Relaxed structures: Mg2CdZnTe4

One point defect at a time was put into Mg2CdZnTe4: Zn vacancy (site 1 of 2); Mg-on-Zn antisite (site 2 of 2); H interstitial. The perfect cell has 32 atoms. Its lattice was held, and the atoms relaxed.

A neutral Zn vacancy (site 1 of 2) in Mg2CdZnTe4 (P1), 32-atom cell, spin-polarized, relaxed in PBE:
31
Lattice="-0.0055 -9.0963 0.0018 7.4703 0.0029 7.9178 -7.4787 -0.0061 7.9169" pbc="T T T"
Mg -0.019 -6.783 1.291
Cd -0.01 -2.301 1.268
Te 0.853 -9.075 2.727
Te 0.928 -4.564 2.767
Te -2.672 -4.547 5.303
Zn 0.015 -4.543 5.296
Te 4.721 -4.548 5.295
Te -2.744 -0.003 5.284
Zn -0.052 -0.007 5.266
Te 5.001 -0.001 5.321
Mg 3.746 -6.915 6.514
Te 0.886 -6.849 6.487
Te 0.875 -2.253 6.508
Mg 3.73 -2.18 6.497
Mg -3.762 -6.803 6.573
Mg -3.755 -2.293 6.586
Cd 0.006 -6.946 9.248
Te -2.859 -6.835 9.225
Te 4.633 -6.85 9.192
Te -2.815 -2.27 9.223
Mg 0.01 -2.192 9.238
Te 4.594 -2.24 9.185
Mg 3.666 -9.084 10.583
Cd 3.7 -4.551 10.583
Mg -3.713 -4.541 10.58
Te 0.842 -4.538 10.619
Cd -3.749 -0.013 10.742
Te 0.884 -0.04 10.811
Zn -0.079 -4.561 13.139
Te 0.89 -6.681 14.448
Te 0.886 -2.383 14.392

A neutral Mg-on-Zn antisite (site 2 of 2) in Mg2CdZnTe4 (P1), 32-atom cell, relaxed in PBE:
32
Lattice="-0.0055 -9.0963 0.0018 7.4703 0.0029 7.9178 -7.4787 -0.0061 7.9169" pbc="T T T"
Mg -0.006 -6.836 1.329
Cd -0.013 -2.259 1.318
Te 0.888 -4.57 2.738
Te 0.884 -9.074 2.767
Te -2.704 -4.553 5.326
Zn -0.015 -4.547 5.274
Te 4.663 -4.547 5.289
Te -2.7 -0.002 5.274
Zn -0.016 -0.006 5.28
Te 4.794 0 5.332
Te 0.878 -6.833 6.473
Te 0.86 -2.267 6.501
Mg -3.737 -6.847 6.57
Mg 3.703 -6.829 6.573
Mg -3.712 -2.254 6.582
Mg 3.686 -2.265 6.559
Te 4.659 -6.857 9.201
Te -2.867 -6.798 9.218
Cd -0.016 -6.847 9.197
Te -2.809 -2.306 9.221
Mg -0.001 -2.251 9.203
Te 4.608 -2.236 9.196
Mg 3.721 -9.085 10.597
Cd 3.75 -4.554 10.587
Mg -3.776 -4.541 10.587
Te 0.903 -4.524 10.561
Cd -3.739 -0.011 10.612
Te 0.909 -0.023 10.669
Zn -0.002 -9.098 13.208
Mg -0.012 -4.558 13.205
Te 0.911 -6.899 14.487
Te 0.937 -2.207 14.451
